Relaxed structures: TiW2Mn

Superlattices of TiW2Mn and TiW2Co were built with (100) interfaces. Each has n planes of Mn and then n of Co, and n was varied. Indices refer to the conventional cell of the ordered crystal (P4/nmm). On the cubic axes of the simpler crystal in which Mn and W aren't told apart, (100) is of the type {110}. Each stands free: its atoms and lattice relaxed, so the two kinds of layer share one in-plane lattice. The two pure crystals are given unstrained, in the same structure.

TiW2Mn (P4/nmm), relaxed in PBEsol (VASP):
{"group": "P4/nmm", "origin": 2, "cell": {"a": 4.319, "c": 6.124}, "sites": [["Mn", "2b", 0.25, 0.75, 0.5], ["Ti", "2c", 0.25, 0.25, 0.7332], ["W", "2a", 0.25, 0.75, 0], ["W", "2c", 0.25, 0.25, 0.2579]]}
